Computed properties of PbSi4C4Sn (Cm)

This crystal was built from GeSi4C4Sn (Cm; itself made from SiC by substitution) by replacing Ge by Pb.

The geometry is from r2SCAN (VASP, 520 eV cutoff) under symmetry constraints. Values from the machine-learned potential PET-MAD-S 1.6 follow a separate relaxation.

Computing times, on virtual CPUs of a shared Intel Xeon server
Method | k-points | One run
r2SCAN (VASP) | 10×10×10 | not given
r2SCAN (GPAW) | 10×10×10 | 32 min on 8 CPUs
LAK (VASP) | 10×10×10 | not given
PET-MAD-S 1.6 | n/a | under 1 s on 1 CPU
One run is the wall time to compute the 10-atom cell from scratch, at fixed geometry with those k-points, plus any analysis of its bands, orbitals and charges, which differs between methods.

The formation energy's elemental references include diamond-cubic C. The density of states is a broadened average over interpolated bands, and can be 20% or more from the value at the Fermi level itself.

The crystal is monoclinic (Cm). Its primitive cell in fractional coordinates:
a, b, c = 3.259, 5.888, 7.873 Å; α, β, γ = 73.52°, 101.94°, 106.06°
C 0.012 0.0213 0.0028
C 0.566 0.7995 0.3325
C 0.808 0.3806 0.2353
C 0.4063 0.2194 0.5931
Si 0.9563 0.1749 0.7378
Si 0.6037 0.0737 0.1337
Si 0.8602 0.6721 0.0483
Si 0.4026 0.4464 0.3589
Pb 0.1979 0.5786 0.8172
Sn 0.187 0.8835 0.4905

Property | Method and value
Formation energy (eV/atom) | r2SCAN gives 0.451, PET-MAD-S 1.6 gives 0.498
Volume per atom (Å³) | r2SCAN gives 13.78, PET-MAD-S 1.6 gives 13.86
Bulk modulus (GPa) | PET-MAD-S 1.6 gives 136
Density of states at E_F (states/eV per atom) | r2SCAN gives 0.13

It has no band gap in r2SCAN.

At 0 K, PET-MAD-S 1.6 finds no imaginary vibration in a supercell of 80 atoms. In r2SCAN it is unstable against its elements.